Relaxed structures: BiCrF6

One point defect at a time was put into BiCrF6: F vacancy; Cr vacancy; Bi vacancy. The perfect cell has 32 atoms. Its lattice was held, and the atoms relaxed.

BiCrF6 (R-3), spin-polarized, relaxed in PBEsol:
{"group": "R-3", "cell": {"a": 5.408, "c": 14.453}, "sites": [["Bi", "3a", 0, 0, 0], ["Cr", "3b", 0, 0, 0.5], ["F", "18f", 0.0238, 0.7258, 0.5765]]}

A neutral F vacancy in BiCrF6 (R-3), 32-atom cell, spin-polarized, relaxed in PBEsol:
31
Lattice="-5.408 3.1223 -4.8177 5.408 3.1223 -4.8177 0 -6.2447 -4.8177" pbc="T T T"
F -1.992 -0.166 -10.961
F 0.828 1.913 -10.957
F 1.168 -1.607 -10.865
Bi -2.629 1.546 -9.619
Bi 2.519 1.513 -9.515
F 1.864 -3.391 -8.357
F -0.564 -1.492 -8.41
F 4.681 -1.352 -8.36
F -3.909 0.162 -8.361
F -0.718 1.205 -8.392
F -1.129 4.798 -8.362
F -3.592 -3.349 -8.295
F 2.027 3.345 -8.295
Cr -2.676 4.687 -7.251
Cr -2.712 -4.615 -7.186
Cr 0.05 -0.113 -7.211
F 3.783 -0.08 -6.199
F -4.803 1.457 -6.166
F -1.805 3.388 -6.163
F 1.189 -4.793 -6.141
F -2.077 -3.2 -6.073
F 1.022 -1.398 -6.149
F 0.788 1.304 -6.145
F 3.567 3.466 -6.083
F -1.757 -0.341 -5.885
Bi 0.038 3.037 -4.87
Bi 0.008 -6.199 -4.819
F -0.961 -1.807 -3.561
F 2.05 0.175 -3.54
F -1.16 1.741 -3.458
Cr -0.053 -3.069 -2.449

A neutral Cr vacancy in BiCrF6 (R-3), 32-atom cell, spin-polarized, relaxed in PBEsol:
{"group": "R-3", "cell": {"a": 10.816, "c": 14.453}, "sites": [["Bi", "3a", 0, 0, 0], ["Bi", "9e", 0, 0.5, 0], ["Cr", "9d", 0, 0.5, 0.5], ["F", "18f", 0.0096, 0.8284, 0.5964], ["F", "18f", 0.013, 0.695, 0.7683], ["F", "18f", 0.024, 0.1954, 0.7608], ["F", "18f", 0.0399, 0.8499, 0.9141]]}

A neutral Bi vacancy in BiCrF6 (R-3), 32-atom cell, spin-polarized, relaxed in PBEsol:
{"group": "R-3", "cell": {"a": 10.816, "c": 14.453}, "sites": [["Bi", "9e", 0, 0.5, 0], ["Cr", "3b", 0, 0, 0.5], ["Cr", "9d", 0, 0.5, 0.5], ["F", "18f", 0.0126, 0.645, 0.4218], ["F", "18f", 0.0138, 0.1493, 0.4238], ["F", "18f", 0.0163, 0.1961, 0.7591], ["F", "18f", 0.037, 0.8382, 0.902]]}
